PtPd3Au2 (P4/mmm)

The starting structure is a calculated one from the Alexandria database (agm003410618).

Our DFT code relaxed the cell in r2SCAN, with our DFT code's soft PAW datasets, plane waves to 500 eV, Gaussian smearing of 0.1 eV. That geometry also served for the hybrid HSE06 (our DFT code). A copy was also relaxed with PBEsol (our DFT code) and the machine-learned potential MACE-MPA-0.

Computing times, on virtual CPUs of a shared AMD EPYC server
Method | k-points | One run
r2SCAN (our DFT code) | 13×13×3 | 36 s on 1 CPU
r2SCAN (VASP) | 13×13×3 | not given
PBEsol (our DFT code) | 13×13×3 | 26 s on 1 CPU
r2SCAN+SOC (our DFT code) | 13×13×3 | 83 s on 1 CPU
HSE06 (our DFT code) | 12×12×3 | 61 s on 6 CPUs
MACE-MPA-0 | n/a | under 1 s on 1 CPU
One run is the wall time to compute the 6-atom cell from scratch, at fixed geometry with those k-points, plus any analysis of its bands, orbitals and charges, which differs between methods.

HSE06 tends to make a metal's bands too wide and its moments too large, so a GGA is often nearer to measurement. The density of states is a broadened average over interpolated bands, and can be 20% or more from the value at the Fermi level itself.

{"space_group": "P4/mmm (No. 123)", "abc_angstrom": [2.813, 2.813, 11.98], "angles": [90, 90, 90], "sites": [["Pd", "1a", 0, 0, 0], ["Pd", "2g", 0, 0, 0.3393], ["Pt", "1d", 0.5, 0.5, 0.5], ["Au", "2h", 0.5, 0.5, 0.1691]]}

At 0 K, PBEsol finds no imaginary vibration at the zone centre.

Property | r2SCAN | HSE06 | PBEsol | MACE-MPA-0
Formation energy (eV/atom) | −0.063 | n/a | −0.050 | −0.056
Volume per atom (Å³) | 15.80 | n/a | 15.39 | 16.30
Bulk modulus (GPa) | n/a | n/a | 207 | 158
Density of states at E_F (states/eV per atom) | 1.16 | 0.80 | 1.26 | n/a
Shear modulus (GPa) | n/a | n/a | 47 | 46
Debye temperature from elasticity (K) | n/a | n/a | 230 | 228
Highest phonon at Γ (cm⁻¹) | n/a | n/a | 202 | 175

It has no band gap in r2SCAN, and the states at the Fermi level are mainly Pd d and Pt d. It has none in HSE06 either.